Crystal record: ZrPd8 (I4/mmm)

ZrPd8 was built from TaPd8 (I4/mmm) by replacing Ta by Zr.

How was it computed?
Our DFT code relaxed the cell in r2SCAN, with our DFT code's soft PAW datasets, plane waves to 500 eV, Gaussian smearing of 0.1 eV. A copy was also relaxed with PBEsol (our DFT code) and the machine-learned potential PET-OMat-S.

Computing times, on virtual CPUs of a shared AMD EPYC server
Method | k-points | One run
r2SCAN (our DFT code) | 8×8×8 | 51 s on 1 CPU
PBEsol (our DFT code) | 8×8×8 | 47 s on 1 CPU
MS-B86bl (VASP) | 8×8×8 | not given
r2SCAN+rVV10 (our DFT code) | 8×8×8 | 46 s on 1 CPU
PET-OMat-S | n/a | under 1 s on 1 CPU
One run is the wall time to compute the 9-atom cell from scratch, at fixed geometry with those k-points, plus any analysis of its bands, orbitals and charges, which differs between methods.

The density of states is a broadened average over interpolated bands, and can be 20% or more from the value at the Fermi level itself.

Where are the atoms?
data_ZrPd8
_symmetry_space_group_name_H-M 'I4/mmm'
_symmetry_Int_Tables_number 139
_cell_length_a 8.371
_cell_length_b 8.371
_cell_length_c 3.96
_cell_angle_alpha 90
_cell_angle_beta 90
_cell_angle_gamma 90
loop_
_atom_site_label
_atom_site_fract_x
_atom_site_fract_y
_atom_site_fract_z
Pd1 0.3333 0.3333 0
Pd2 0 0.3324 0
Zr1 0 0 0

What is known of its stability?
At 0 K, PBEsol finds no imaginary vibration at the zone centre.

What does the calculation predict?
Property | Method and value
Formation energy (eV/atom) | r2SCAN gives −0.450, PBEsol gives −0.435, PET-OMat-S gives −0.439
Volume per atom (Å³) | r2SCAN gives 15.41, PBEsol gives 15.04, PET-OMat-S gives 15.78
Bulk modulus (GPa) | r2SCAN gives 182, PBEsol gives 198, PET-OMat-S gives 161
Density of states at E_F (states/eV per atom) | r2SCAN gives 0.86, PBEsol gives 0.93
Shear modulus (GPa) | r2SCAN gives 58, PBEsol gives 69, PET-OMat-S gives 55
Debye temperature from elasticity (K) | r2SCAN gives 306, PBEsol gives 331, PET-OMat-S gives 298

It has no band gap in r2SCAN, and the states at the Fermi level are mainly Pd d. The force field EAM disagrees on the shear modulus, giving 35 GPa.